Orthorhombic B2NP from first principles

The starting structure is that of BN (P-6m2), with 1/2 of the N replaced by P in one ordered arrangement.

We optimised the atoms and lattice with plane-wave PBE+D3(BJ) in GPAW, keeping the symmetry. We then ran r2SCAN+D3(BJ) (VASP) and LDA (VASP) on the result.

Computing times, on virtual CPUs of a shared server
Method | k-points | One run
PBE+D3(BJ) (GPAW) | 14×6×8 | 2.9 min on 6 CPUs
LDA (VASP) | 14×6×8 | not given
r2SCAN+D3(BJ) (VASP) | 14×6×8 | not given
One run is the wall time to compute the 8-atom cell from scratch, at fixed geometry with those k-points, plus any analysis of its bands, orbitals and charges, which differs between methods.

A machine-learned potential finds that this structure, once disturbed, distorts and gains at least 166 meV per atom. The formation energy's elemental references include orthorhombic P. In r2SCAN+D3(BJ) and LDA, the conduction edge lies off the points of symmetry and was only roughly located, which at times puts the electron mass 10% or more off.

The crystal is orthorhombic (Pmm2). Its primitive cell in extended XYZ format, in Å:
8
Lattice="2.8256 0 0 0 6.7021 0 0 0 5.0354" pbc="T T T"
B 1.413 0 0.392
B 0 3.351 0.43
B 0 0 2.476
B 1.413 3.351 3.378
N 0 0 1.026
N 0 3.351 4.016
P 1.413 3.351 1.509
P 1.413 0 3.558

Band gap (eV): PBE+D3(BJ) gives 0.45, r2SCAN+D3(BJ) gives 0.61, LDA gives 0.32
Formation energy (eV/atom): PBE+D3(BJ) gives −0.227
Volume per atom (Å³): PBE+D3(BJ) gives 11.92
Harmonic-mean electron mass (m_e): r2SCAN+D3(BJ) gives 0.535, LDA gives 0.567
Harmonic-mean hole mass (m_e): r2SCAN+D3(BJ) gives 0.47, LDA gives 0.49

In PBE+D3(BJ) the gap is indirect; the valence edge is mainly P p.